Crystal record: SrLaCu (Cmcm)

This crystal was modelled from CaLaNi (Cmcm) by replacing Ni by Cu, then replacing Ca by Sr.

Method
r2SCAN: meta-GGA DFT, gave the structure
HSE06: hybrid DFT, relaxed for itself
PBEsol: plane-wave DFT, relaxed for itself
MACE-MPA-0: machine-learned potential, relaxed for itself

Computing times, on virtual CPUs of a shared AMD EPYC server
Method | k-points | One run
r2SCAN | 9×8×9 | 2.9 min on 1 CPU
PBEsol | 9×8×9 | 1.7 min on 1 CPU
HSE06 | 7×7×7 | 57 s on 8 CPUs
MACE-MPA-0 | n/a | under 1 s on 1 CPU
One run is the wall time to compute the 6-atom cell from scratch, at fixed geometry with those k-points, plus any analysis of its bands, orbitals and charges, which differs between methods.

HSE06 tends to make a metal's bands too wide and its moments too large, so a GGA is often nearer to measurement. The density of states is a broadened average over interpolated bands, and can be 20% or more from the value at the Fermi level itself.

Properties
Property | Method and value
Formation energy (eV/atom) | r2SCAN gives −0.065, HSE06 gives −0.075, PBEsol gives −0.042, MACE-MPA-0 gives −0.088
Volume per atom (Å³) | r2SCAN gives 35.04, HSE06 gives 35.83, PBEsol gives 32.82, MACE-MPA-0 gives 34.34
Bulk modulus (GPa) | PBEsol gives 22, MACE-MPA-0 gives 22
Density of states at E_F (states/eV per atom) | r2SCAN gives 1.04, HSE06 gives 0.86, PBEsol gives 1.20
Shear modulus (GPa) | PBEsol gives 10, MACE-MPA-0 gives 8
Debye temperature from elasticity (K) | PBEsol gives 152, MACE-MPA-0 gives 134
Highest phonon at Γ (cm⁻¹) | r2SCAN gives 131, HSE06 gives 126, PBEsol gives 146, MACE-MPA-0 gives 144

It has no band gap in r2SCAN. It has none in HSE06 either.

Stability
At 0 K, r2SCAN finds no imaginary vibration at the zone centre.

Structure
The crystal is orthorhombic (Cmcm). Its primitive cell in POSCAR format:
SrLaCu
1.0
4.0012 0 0
0 0 4.4424
2.0006 -11.8269 0
Sr Cu La
2 2 2
Direct
0.1839 0.75 0.6321
0.8161 0.25 0.3679
0.0312 0.75 0.9376
0.9688 0.25 0.0624
0.4359 0.75 0.1283
0.5641 0.25 0.8717